Crystal record: Zn2Mn2SeTe3 (P3m1)

Zn2Mn2SeTe3 was derived from Cd2Mn2SeTe3 (P3m1; itself made from MnTe by substitution) by replacing Cd by Zn.

VASP relaxed the cell in PBE, with PBE PAW potentials (Mn_pv, Zn, Se, Te), a 500 eV cutoff, Gaussian smearing of 0.1 eV. A copy was also relaxed with the machine-learned potential SevenNet-l3i5.

Computing times, on virtual CPUs of a shared server
Method | k-points | One run
PBE (VASP) | 10×10×3 | 2.7 min on 4 CPUs
SevenNet-l3i5 | n/a | under 1 s on 1 CPU
One run is the wall time to compute the 8-atom cell from scratch, at fixed geometry with those k-points, plus any analysis of its bands, orbitals and charges, which differs between methods.

A machine-learned potential finds that this structure, once disturbed, distorts and gains at least 164 meV per atom. The density of states is a broadened average over interpolated bands, and can be 20% or more from the value at the Fermi level itself. The formation energy's elemental references include antiferromagnetic fcc Mn. The spins were started parallel, and another order may lie lower.

The crystal is trigonal (P3m1). Its primitive cell in extended XYZ format, in Å:
8
Lattice="4.0392 0 0 -2.0196 3.498 0 0 0 13.1104" pbc="T T T"
Mn 0 2.332 3.457
Mn 0 2.332 9.782
Se 0 0 4.886
Zn 0 2.332 0.079
Zn 0 2.332 6.43
Te 2.02 1.166 1.714
Te 2.02 1.166 8.1
Te 0 0 11.437

At 0 K, SevenNet-l3i5 finds a vibration that is very soft or unstable.

Formation energy (eV/atom): PBE gives −0.165, SevenNet-l3i5 gives −0.185
Spin moment per atom (μB): PBE gives 1.20
Volume per atom (Å³): PBE gives 23.15, SevenNet-l3i5 gives 23.23
Density of states at E_F (states/eV per atom): PBE gives 0.38

It has no band gap in PBE, and the states at the Fermi level are mainly Mn d and Te p.